Relaxed structures: BaSrNBr

In BaSrNBr, one N atom in 7 was replaced by C or O. All runs used one cell of 28 atoms, in which the atoms and the lattice relaxed.

BaSrNBr (R3m), relaxed in PBEsol (Quantum ESPRESSO):
{"group": "R3m", "cell": {"a": 3.974, "c": 22.767}, "sites": [["Ba", "3a", 0, 0, 0.2267], ["Br", "3a", 0, 0, 0.0068], ["N", "3a", 0, 0, 0.4961], ["Sr", "3a", 0, 0, 0.7704]]}

C substituting for N in BaSrNBr (R3m), 1 in 7, spin-polarized, relaxed in PBEsol (Quantum ESPRESSO):
{"group": "R3", "cell": {"a": 10.601, "c": 22.706}, "sites": [["Ba", "3a", 0, 0, 0.2021], ["Ba", "9b", 0.0501, 0.8031, 0.8683], ["Ba", "9b", 0.1419, 0.4291, 0.2016], ["Br", "3a", 0, 0, 0.4221], ["Br", "9b", 0.0497, 0.8128, 0.0874], ["Br", "9b", 0.1464, 0.4297, 0.4227], ["C", "3a", 0, 0, 0.9322], ["N", "9b", 0.044, 0.8095, 0.599], ["N", "9b", 0.143, 0.4323, 0.9327], ["Sr", "3a", 0, 0, 0.6579], ["Sr", "9b", 0.0467, 0.8094, 0.3252], ["Sr", "9b", 0.1366, 0.4198, 0.6582]]}

O substituting for N in BaSrNBr (R3m), 1 in 7, relaxed in PBEsol (Quantum ESPRESSO):
{"group": "R3", "cell": {"a": 10.477, "c": 22.61}, "sites": [["Ba", "3a", 0, 0, 0.7991], ["Ba", "9b", 0.0477, 0.2386, 0.4666], ["Ba", "9b", 0.1421, 0.7138, 0.799], ["Br", "3a", 0, 0, 0.5785], ["Br", "9b", 0.047, 0.2373, 0.2449], ["Br", "9b", 0.1414, 0.7119, 0.5775], ["N", "9b", 0.0529, 0.2439, 0.7343], ["N", "9b", 0.1415, 0.7184, 0.0674], ["O", "3a", 0, 0, 0.0617], ["Sr", "3a", 0, 0, 0.3425], ["Sr", "9b", 0.0475, 0.2403, 0.0078], ["Sr", "9b", 0.1423, 0.7145, 0.3419]]}
